Cubic Re2FeCo20B6 from first principles

The starting structure is that of Re2Co21B6 (Fm-3m), with the Co on one of its sites replaced by Fe.

Method
VASP relaxed the atoms and the lattice in PBE, with PBE PAW potentials (B, Fe_pv, Co, Re), a 520 eV cutoff, Gaussian smearing of 0.1 eV and 5×5×5 k-points along the computed cell's own vectors. The spins are collinear and spin–orbit coupling is left out, so no moment has an orbital part. An atom's moment is the part within a sphere round it, so the atoms' moments needn't add up to the cell's. In a test, such moments on V to Ni lay typically 0.2 to 0.4 μB from measured ordered moments. In a test, a search of spin orders like the one below ended with antiparallel spins for three in four known antiferromagnets, and with parallel ones for seven in eight ferromagnets.

Computing times, on virtual CPUs of a shared Intel Xeon server
Method | k-points | Work | Runs | Total CPU time
PBE (VASP) | 5×5×5 | 1 cell of 29 atoms, relaxed | 4 | 23 h
A total includes any relaxation, mostly from another method's geometry, and further runs for band edges, spin states, other properties or references, whose cells and meshes can differ.

The PBE formation energy is against the pure elements, each relaxed by the same method, and has no fitted corrections. In a test on known compounds, such values lay typically 0.05 eV per atom from measured enthalpies, and over 0.18 in one case of ten. It doesn't show whether the crystal is stable against other compounds.

Structure
The crystal is cubic, Fm-3m (No. 225), with a = 10.435 Å. These and the sites are of the conventional cell, and the computed one has 29 atoms.

Element | Site | Position | Spin moment in PBE (μB)
B | 24e | 0, 0, 0.2254 | −0.05
Fe | 4b | 0, 0, 1/2 | 2.76
Co | 32f | 0.1188, 0.1188, 0.1188 | 0.33
Co | 48i | 0, 0.1701, 0.3299 | 1.24
Re | 8c | 1/4, 1/4, 1/4 | −0.04

Results
Net spin moment of the 29-atom cell: PBE gives 19.76 μB
Formation energy: PBE gives −0.196 eV/atom
Volume: PBE gives 9.80 Å³ per atom

In PBE the state given has parallel spins, and no gap or one of under 0.1 eV. Its spins started with sizes of 3 μB on Fe and 2.5 μB on Co. The crystal was first relaxed from a start with parallel spins, and two other patterns of signs were then tried at that geometry. The first state is the one given. The nearest other had antiparallel spins that don't cancel, with a net moment of 12.03 μB for this cell, and lay 11 meV per atom of Co or Fe above it. An order that wasn't tried may lie lower. The relaxation kept the symmetry of the atoms and their starting spins. Any distortions of under 0.02 Å were then averaged out.